Relaxed structures: MgZnO2

Biaxial strain was applied to MgZnO2 in the (001) plane. Positive strain is tensile. The atoms and the rest of the lattice relaxed, so that the only stress is the imposed one.

MgZnO2 (P-4m2), -2% biaxial strain in the (001) plane, relaxed in PBE (VASP):
{"group": "P-4m2", "cell": {"a": 3.218, "c": 4.683}, "sites": [["Mg", "1a", 0, 0, 0], ["O", "2g", 0, 0.5, 0.7551], ["Zn", "1c", 0.5, 0.5, 0.5]]}

MgZnO2 (P-4m2), -1% biaxial strain in the (001) plane, relaxed in PBE (VASP):
{"group": "P-4m2", "cell": {"a": 3.251, "c": 4.618}, "sites": [["Mg", "1a", 0, 0, 0], ["O", "2g", 0, 0.5, 0.7551], ["Zn", "1c", 0.5, 0.5, 0.5]]}

MgZnO2 (P-4m2), +2% biaxial strain in the (001) plane, relaxed in PBE (VASP):
{"group": "P-4m2", "cell": {"a": 3.35, "c": 4.406}, "sites": [["Mg", "1a", 0, 0, 0], ["O", "2g", 0, 0.5, 0.755], ["Zn", "1c", 0.5, 0.5, 0.5]]}

MgZnO2 (P-4m2), +2% biaxial strain in the (001) plane, other dimensions held, relaxed in PBE (VASP):
{"group": "P-4m2", "cell": {"a": 3.35, "c": 4.55}, "sites": [["Mg", "1a", 0, 0, 0], ["O", "2g", 0, 0.5, 0.7547], ["Zn", "1c", 0.5, 0.5, 0.5]]}
